Crystal record: Co7Ru (I4/mmm)

This crystal was derived from Fe7Ir (I4/mmm) by replacing Fe by Co, then replacing Ir by Ru.

We optimised the atoms and lattice with plane-wave r2SCAN in VASP, keeping the symmetry. For comparison we relaxed it with PBEsol (VASP).

Computing times, on virtual CPUs of a shared Intel Xeon server
Method | k-points | One run
r2SCAN (VASP) | 9×9×9 | not given
PBEsol (VASP) | 9×9×9 | not given
PBEsol+DMFT (w2dynamics) | 12×12×12 | 15 min on 16 CPUs
One run is the wall time to compute the 8-atom cell from scratch, at fixed geometry with those k-points, plus any analysis of its bands, orbitals and charges, which differs between methods. DMFT's k-points and times are for primitive cells, which can have fewer atoms, and one run covers its bands and all the iterations of its loop.

A machine-learned potential finds that this structure, once disturbed, distorts and gains at least 77 meV per atom. r2SCAN tends to overstate a metal's moments. The density of states is a broadened average over interpolated bands, and can be 20% or more from the value at the Fermi level itself. The spins were started parallel, and another order may lie lower. The k-mesh alone can make changes of about 3% in the density of states, so its trend here is hardly resolved.

The crystal is tetragonal (I4/mmm). Its primitive cell in JSON:
{"lattice_angstrom": [[-4.0037, 0.0, 0.0], [0.0, 4.0037, 0.0], [2.0019, -2.0019, -5.7263]], "species": ["Co", "Co", "Co", "Co", "Co", "Co", "Co", "Ru"], "fractional": [[0.0, 0.0, 0.0], [0.7522, 0.7522, 0.5044], [0.2478, 0.2478, 0.4956], [0.8701, 0.3701, 0.7403], [0.1299, 0.6299, 0.2597], [0.3701, 0.8701, 0.7403], [0.6299, 0.1299, 0.2597], [0.5, 0.5, 0.0]]}

Property | Method and value
Formation energy (eV/atom) | r2SCAN gives 0.015, PBEsol gives 0.195
Spin moment per atom (μB) | r2SCAN gives 1.86, PBEsol gives 1.64
Volume per atom (Å³) | r2SCAN gives 11.47, PBEsol gives 11.04
Density of states at E_F (states/eV per atom) | r2SCAN gives 0.88, PBEsol gives 1.37

It has no band gap in r2SCAN, and the states at the Fermi level are mainly Co d. The machine-learned potential MACE-MPA-0 has no result, as it relaxes the parent to another structure. Dynamical mean-field theory (PBEsol+DMFT in w2dynamics; U = 7.3 eV and J = 0.88 eV on Co d; U = 4.7 eV and J = 0.62 eV on Ru d) describes the paramagnet at 600 K. Such results depend on U and J. The paramagnet is a metal whose quasiparticles are damped, so its mass enhancement is rough. It has a mass enhancement of 3.6 and unscreened d moments of up to 1.3 μB.